Relaxed structures: PbS

The outermost plane of Pb on both faces of a (110) film of PbS was replaced by Zn, Ge or Sn. The film has 8 atoms in its cell. They relaxed, at the in-plane lattice that an earlier step gave it.

A (110) film of PbS, about 8 Å thick, relaxed in rev-vdW-DF2 (Quantum ESPRESSO):
8
Lattice="4.2451 0 0 0 6.0035 0 0 0 19.3718" pbc="T T F"
Pb 1.934 2.868 6.511
S 1.934 5.87 6.736
S 4.057 2.868 8.263
Pb 4.057 5.87 8.497
Pb 1.934 2.868 10.875
S 1.934 5.87 11.109
S 4.057 2.868 12.636
Pb 4.057 5.87 12.861

A (110) film of PbS, about 8 Å thick, with Zn for the outermost Pb, relaxed in rev-vdW-DF2 (Quantum ESPRESSO):
8
Lattice="4.2451 0 0 0 6.0035 0 0 0 19.4722" pbc="T T F"
S 1.934 5.87 6.813
Zn 1.934 2.868 7.141
S 4.057 2.868 8.028
Pb 4.057 5.87 8.501
Pb 1.934 2.868 10.971
S 1.934 5.87 11.444
Zn 4.057 5.87 12.331
S 4.057 2.868 12.659

A (110) film of PbS, about 8 Å thick, with Ge for the outermost Pb, relaxed in rev-vdW-DF2 (Quantum ESPRESSO):
8
Lattice="4.2451 0 0 0 6.0035 0 0 0 19.4722" pbc="T T F"
Ge 1.934 2.868 6.799
S 1.934 5.87 6.812
S 4.057 2.868 8.22
Pb 4.057 5.87 8.527
Pb 1.934 2.868 10.945
S 1.934 5.87 11.252
S 4.057 2.868 12.661
Ge 4.057 5.87 12.674

A (110) film of PbS, about 8 Å thick, with Sn for the outermost Pb, relaxed in rev-vdW-DF2 (Quantum ESPRESSO):
8
Lattice="4.2451 0 0 0 6.0035 0 0 0 19.4722" pbc="T T F"
Sn 1.934 2.868 6.582
S 1.934 5.87 6.82
S 4.057 2.868 8.243
Pb 4.057 5.87 8.558
Pb 1.934 2.868 10.914
S 1.934 5.87 11.229
S 4.057 2.868 12.653
Sn 4.057 5.87 12.89
